CrMn2BSi (I4/mcm)

The starting structure is that of Mn3GeC (I4/mcm), with the Mn on one of its sites replaced by Cr, Ge replaced by Si, and C replaced by B.

VASP relaxed the atoms and the lattice in PBE, with PBE PAW potentials (B, Si, Cr_pv, Mn_pv), a 520 eV cutoff, Gaussian smearing of 0.1 eV and 7×7×7 k-points along the computed cell's own vectors. The spins are collinear and spin–orbit coupling is left out, so no moment has an orbital part. An atom's moment is the part within a sphere round it, so the atoms' moments needn't add up to the cell's. In a test, such moments on V to Ni lay typically 0.2 to 0.4 μB from measured ordered moments. In a test, a search of spin orders like the one below ended with antiparallel spins for three in four known antiferromagnets, and with parallel ones for seven in eight ferromagnets.

Computing times, on virtual CPUs of a shared Intel Xeon server
Method | k-points | Work | Runs | Total CPU time
PBE (VASP) | 7×7×7 | 1 cell of 10 atoms, relaxed | 7 | 2.3 h
A total includes any relaxation, mostly from another method's geometry, and further runs for band edges, spin states, other properties or references, whose cells and meshes can differ.

The PBE formation energy is against the pure elements, each relaxed by the same method, and has no fitted corrections. In a test on known compounds, such values lay typically 0.05 eV per atom from measured enthalpies, and over 0.18 in one case of ten. It doesn't show whether the crystal is stable against other compounds.

The crystal is tetragonal (I4/mcm). Its 10-atom cell in fractional coordinates:
a, b, c = 5.504, 5.504, 5.504 Å; α, β, γ = 123.08°, 123.08°, 84.74°
B 0.5 0.5 0
B 0 0 0
Si 0.75 0.25 0.5
Si 0.25 0.75 0.5
Cr 0.75 0.75 0
Cr 0.25 0.25 0
Mn 0.3272 0.1728 0.5
Mn 0.1728 0.6728 0.8457
Mn 0.6728 0.8272 0.5
Mn 0.8272 0.3272 0.1543

Spin moments in μB, in the same order of atoms:
PBE: −0.10 −0.10 −0.08 −0.08 1.40 1.40 1.35 1.35 1.35 1.35

Net spin moment of the 10-atom cell: PBE gives 7.98 μB
Formation energy: PBE gives −0.115 eV/atom
Volume: PBE gives 11.19 Å³ per atom

In PBE the state given has parallel spins, and no gap or one of under 0.1 eV. Its spins started with sizes of 3 μB on Cr and 4 μB on Mn. The crystal was first relaxed from a start with parallel spins, and two other patterns of signs were then tried at that geometry. The first state is the one given. The nearest other had antiparallel spins that cancel, and lay 9 meV per atom of Cr or Mn above it. So small a difference leaves the true order open. The relaxation kept the symmetry of the atoms and their starting spins. Any distortions of under 0.02 Å were then averaged out.